Relaxed structures: InGaPAs

In InGaPAs, one As atom in 6 (site 2 of 3) was replaced by Si, Ge or Sb. All runs used one cell of 24 atoms, in which the atoms and the lattice relaxed.

InGaPAs (Pm), relaxed in PBE (VASP):
{"group": "Pm", "cell": {"a": 5.878, "b": 4.131, "c": 12.357, "beta": 90.0}, "sites": [["As", "1a", 0.2296, 0, 0.8323], ["As", "1a", 0.2309, 0, 0.4979], ["As", "1b", 0.77, 0.5, 0.0026], ["Ga", "1b", 0.0072, 0.5, 0.1729], ["Ga", "1b", 0.9922, 0.5, 0.4986], ["Ga", "1b", 0.9927, 0.5, 0.8279], ["In", "1a", 0.4916, 0, 0.0057], ["In", "1a", 0.5086, 0, 0.3294], ["In", "1a", 0.5097, 0, 0.6655], ["P", "1a", 0.2284, 0, 0.1705], ["P", "1b", 0.769, 0.5, 0.6636], ["P", "1b", 0.77, 0.5, 0.3331]]}

Si substituting for As (site 2 of 3) in InGaPAs (Pm), 1 in 6, relaxed in PBE (VASP):
24
Lattice="-5.9448 4.0636 0.0005 5.9448 4.0636 -0.0005 0.0012 -4.0636 -12.3665" pbc="T T T"
Ga 0.102 -2.032 -10.276
As -1.368 -0.015 -10.282
As 4.577 0.015 -10.283
Ga 0.039 2.032 -10.238
In -3.025 0.009 -8.234
In 2.92 -0.009 -8.234
P -4.595 2.032 -8.195
P 1.364 2.032 -8.211
As -1.39 0 -6.157
Ga -5.886 2.032 -6.157
Ga 0.059 2.032 -6.171
As -1.39 4.064 -6.157
P -4.585 2.032 -4.114
P 1.339 2.032 -4.125
In -3.021 4.075 -4.07
In 2.923 4.052 -4.071
Ga -0.007 2.032 -2.093
P -1.363 4.057 -2.122
P 4.582 4.07 -2.123
Ga -0.051 6.095 -2.141
In 3.054 3.979 -0.074
In -2.891 4.149 -0.073
Si 1.308 2.032 -0.029
As 1.374 6.095 -0.033

Ge substituting for As (site 2 of 3) in InGaPAs (Pm), 1 in 6, relaxed in PBE (VASP):
24
Lattice="-5.9461 4.074 -0.0001 5.9461 4.074 0.0001 -0.0001 -4.074 -12.3946" pbc="T T T"
As -1.368 -0.011 -10.295
As 4.578 0.011 -10.295
Ga 0.042 2.037 -10.259
Ga 0.085 -2.037 -10.249
In -3.031 0.008 -8.247
In 2.916 -0.008 -8.246
P -4.593 2.037 -8.19
P 1.367 2.037 -8.234
As -1.389 0 -6.172
Ga -5.896 2.037 -6.158
Ga 0.051 2.037 -6.198
As -1.389 4.074 -6.172
P 1.343 2.037 -4.157
P -4.583 2.037 -4.12
In -3.027 4.086 -4.087
In 2.919 4.062 -4.087
Ga -0.02 2.037 -2.144
P -1.363 4.071 -2.139
P 4.583 4.077 -2.139
Ga -0.047 6.111 -2.149
In 3.076 4.014 -0.073
In -2.87 4.134 -0.074
Ge 1.295 2.037 -0.027
As 1.374 6.111 -0.033

Sb substituting for As (site 2 of 3) in InGaPAs (Pm), 1 in 6, relaxed in PBE (VASP):
24
Lattice="-5.92 4.1508 0.0011 5.92 4.1508 -0.0011 0.0024 -4.1508 -12.4633" pbc="T T T"
As -1.359 -0.002 -10.331
As 4.561 0.002 -10.332
Ga 0.053 2.075 -10.319
Ga 0.013 -2.075 -10.166
In -3.032 0.002 -8.279
In 2.888 -0.002 -8.28
P 1.364 2.075 -8.287
P -4.553 2.075 -8.185
Ga 0.031 2.075 -6.256
As -1.377 0 -6.206
Ga -5.89 2.075 -6.17
As -1.377 4.151 -6.206
P 1.358 2.075 -4.228
P -4.561 2.075 -4.137
In 2.893 4.147 -4.125
In -3.027 4.155 -4.124
Ga -0.074 2.075 -2.291
P -1.352 4.147 -2.171
P 4.568 4.155 -2.172
Ga -0.035 6.226 -2.159
In -2.814 4.063 -0.075
In 3.106 4.239 -0.076
Sb 1.362 2.075 -0.024
As 1.359 6.226 -0.035
